Computed properties of Pd9Mg2Zn (P-3m1)

Pd9Mg2Zn was modelled from Pd3Sn (Pm-3m) by replacing Sn by Zn, then replacing 66.7% of the Zn by Mg in an ordered pattern.

r2SCAN: meta-GGA DFT (our DFT code), gave the structure
HSE06: hybrid DFT (our DFT code), relaxed for itself
PBEsol: plane-wave DFT (our DFT code), relaxed for itself
PET-MAD-S 1.6: machine-learned potential, relaxed for itself

Computing times, on virtual CPUs of a shared AMD EPYC server
Method | k-points | One run
r2SCAN (our DFT code) | 6×6×5 | 47 s on 1 CPU
r2SCAN (VASP) | 6×6×5 | not given
PBEsol (our DFT code) | 6×6×5 | 32 s on 1 CPU
r2SCAN-L (VASP) | 6×6×5 | not given
r2SCAN+SOC (our DFT code) | 6×6×5 | 2.2 min on 2 CPUs
HSE06 (our DFT code) | 6×6×5 | 48 s on 8 CPUs
PET-MAD-S 1.6 | n/a | under 1 s on 1 CPU
One run is the wall time to compute the 12-atom cell from scratch, at fixed geometry with those k-points, plus any analysis of its bands, orbitals and charges, which differs between methods.

HSE06 tends to make a metal's bands too wide and its moments too large, so a GGA is often nearer to measurement. The density of states is a broadened average over interpolated bands, and can be 20% or more from the value at the Fermi level itself.

The crystal is trigonal (P-3m1). Its primitive cell in extended XYZ format, in Å:
12
Lattice="3.915 0 3.915 0 3.915 3.915 -3.9041 -3.9041 3.9041" pbc="T T T"
Pd 0.014 -1.926 9.756
Pd 0.001 1.941 5.889
Pd 0.007 -1.95 5.865
Pd -1.926 0.014 9.756
Pd 1.941 0.001 5.889
Pd -1.95 0.007 5.865
Pd -1.95 -1.95 3.908
Pd -1.926 -1.926 7.817
Pd 1.941 1.941 7.829
Mg -0.023 -0.023 0.023
Mg 0.027 0.027 3.888
Zn 0.007 0.007 7.823

Property | r2SCAN | HSE06 | PBEsol | PET-MAD-S 1.6
Formation energy (eV/atom) | −0.417 | −0.530 | −0.402 | −0.432
Volume per atom (Å³) | 14.96 | 15.08 | 14.66 | 14.92
Bulk modulus (GPa) | n/a | n/a | 162 | 132
Density of states within 0.4 eV of E_F (states/eV per atom) | 0.80 | 0.63 | 0.84 | n/a
Shear modulus (GPa) | n/a | n/a | 45 | 38
Debye temperature from elasticity (K) | n/a | n/a | 289 | 266

It has no band gap in r2SCAN, and the states at the Fermi level are mainly Pd d. It has none in HSE06 either.

At 0 K, r2SCAN finds no imaginary vibration at the zone centre.